Monoclinic In8Te3Se3S2 from first principles

In8Te3Se3S2 was modelled from Ga8Te3Se3S2 (Pm; itself made from GaSe by substitution) by replacing Ga by In.

Structure relaxed by PBE+D3(BJ) in the program VASP. Also run on that structure: the hybrid HSE06@PBE (GPAW) and r2SCAN+D3(BJ) (GPAW). Relaxed separately: the machine-learned potential PET-MAD-S 1.6+D3(BJ).

Computing times, on virtual CPUs of a shared server
Method | k-points | One run
PBE+D3(BJ) (VASP) | 3×6×1 | not given
r2SCAN+D3(BJ) (GPAW) | 3×6×1 | 3.7 min on 8 CPUs
HSE06@PBE (GPAW) | 2×3×1 | 2.7 min on 4 CPUs
PET-MAD-S 1.6+D3(BJ) | n/a | under 1 s on 1 CPU
One run is the wall time to compute the 16-atom cell from scratch, at fixed geometry with those k-points, plus any analysis of its bands, orbitals and charges, which differs between methods.

Spin-orbit coupling is left out of the properties listed below, though the crystal holds Te. The formation energy's elemental references include the S8 molecule.

The crystal is monoclinic (Pm). Its primitive cell in extended XYZ format, in Å:
16
Lattice="7.0734 0 0.0007 0 4.1123 0 -0.4897 0 16.96" pbc="T T T"
S 0.765 2.056 14.415
S 4.782 0 2.402
In -0.404 0 15.471
In 0.013 0 1.31
In 0.916 2.056 9.918
In 0.905 2.056 7.128
In 3.093 2.056 15.502
In 3.656 2.056 1.336
In 4.362 0 9.915
In 4.384 0 7.138
Se 4.271 0 14.239
Se 2.055 0 5.869
Se 2.038 0 11.197
Te 1.235 2.056 2.824
Te 5.577 2.056 5.613
Te 5.589 2.056 11.408

Property | Method and value
Band gap (eV) | PBE+D3(BJ) gives 0.26, HSE06@PBE gives 0.83, r2SCAN+D3(BJ) gives 0.63
Formation energy (eV/atom) | PBE+D3(BJ) gives −0.407, PET-MAD-S 1.6+D3(BJ) gives −0.597
Volume per atom (Å³) | PBE+D3(BJ) gives 30.83, PET-MAD-S 1.6+D3(BJ) gives 30.77
Bulk modulus (GPa) | PET-MAD-S 1.6+D3(BJ) gives 28

The PBE+D3(BJ) gap is so narrow that the bands may be crossed or inverted.

At 0 K, PET-MAD-S 1.6+D3(BJ) finds no imaginary vibration in a supercell of 32 atoms.